Relaxed structures: NiCu3

In NiCu3, every Ni atom was replaced by Co or Ir. Each began in the structure of NiCu3, and the atoms and the lattice relaxed within its symmetry.

NiCu3 (I4/mmm), relaxed in PBEsol (VASP):
{"group": "I4/mmm", "cell": {"a": 3.56, "c": 6.973}, "sites": [["Cu", "2b", 0, 0, 0.5], ["Cu", "4d", 0, 0.5, 0.25], ["Ni", "2a", 0, 0, 0]]}

IrCu3 (I4/mmm), relaxed in PBE (GPAW):
{"group": "I4/mmm", "cell": {"a": 3.735, "c": 7.31}, "sites": [["Cu", "2b", 0, 0, 0.5], ["Cu", "4d", 0, 0.5, 0.25], ["Ir", "2a", 0, 0, 0]]}

IrCu3 (I4/mmm), held on the lattice of NiCu3, relaxed in PBEsol (VASP):
{"group": "I4/mmm", "cell": {"a": 3.56, "c": 6.973}, "sites": [["Cu", "2b", 0, 0, 0.5], ["Cu", "4d", 0, 0.5, 0.25], ["Ir", "2a", 0, 0, 0]]}
